Trigonal Zr2Ti3NbN6 from first principles

Zr2Ti3NbN6 was derived from Zr2Ti3VN6 (P3m1; itself made from TiN by substitution) by replacing V by Nb.

How was it computed?
The geometry is from r2SCAN (our DFT code, 500 eV cutoff) under symmetry constraints. Single-point runs followed with the hybrid HSE06 (our DFT code). Values from PBEsol (our DFT code) follow a separate relaxation.

Computing times, on virtual CPUs of a shared AMD EPYC server
Method | k-points | One run
r2SCAN (our DFT code) | 11×11×2 | 49 s on 1 CPU
PBEsol (our DFT code) | 11×11×2 | 32 s on 1 CPU
r2SCAN+SOC (our DFT code) | 11×11×2 | 2 min on 1 CPU
SCAN+rVV10 (VASP) | 11×11×2 | not given
HSE06 (our DFT code) | 10×10×2 | 60 s on 4 CPUs
One run is the wall time to compute the 12-atom cell from scratch, at fixed geometry with those k-points, plus any analysis of its bands, orbitals and charges, which differs between methods.

HSE06 tends to make a metal's bands too wide and its moments too large, so a GGA is often nearer to measurement. The density of states is a broadened average over interpolated bands, and can be 20% or more from the value at the Fermi level itself.

Where are the atoms?
data_Zr2Ti3NbN6
_symmetry_space_group_name_H-M 'P3m1'
_symmetry_Int_Tables_number 156
_cell_length_a 3.1
_cell_length_b 3.1
_cell_length_c 15.208
_cell_angle_alpha 90
_cell_angle_beta 90
_cell_angle_gamma 120
loop_
_atom_site_label
_atom_site_fract_x
_atom_site_fract_y
_atom_site_fract_z
N1 0.3333 0.6667 0.9116
N2 0 0 0.7569
N3 0.6667 0.3333 0.5853
N4 0.3333 0.6667 0.406
N5 0 0 0.2488
N6 0.6667 0.3333 0.0924
Ti1 0.6667 0.3333 0.832
Ti2 0.6667 0.3333 0.3276
Ti3 0.3333 0.6667 0.1704
Nb1 0.3333 0.6667 0.671
Zr1 0 0 0.0023
Zr2 0 0 0.4957

What does the calculation predict?
Property | Method and value
Formation energy (eV/atom) | r2SCAN gives −1.773, PBEsol gives −1.770
Volume per atom (Å³) | r2SCAN gives 10.55, PBEsol gives 10.32
Bulk modulus (GPa) | PBEsol gives 290
Density of states within 0.4 eV of E_F (states/eV per atom) | r2SCAN gives 0.39, HSE06 gives 0.33, PBEsol gives 0.39
Shear modulus (GPa) | PBEsol gives 174
Debye temperature from elasticity (K) | PBEsol gives 771

It has no band gap in r2SCAN. It has none in HSE06 either.

What is known of its stability?
At 0 K, PBEsol finds an imaginary vibration in a supercell of 600 atoms, which may only come from too few k-points.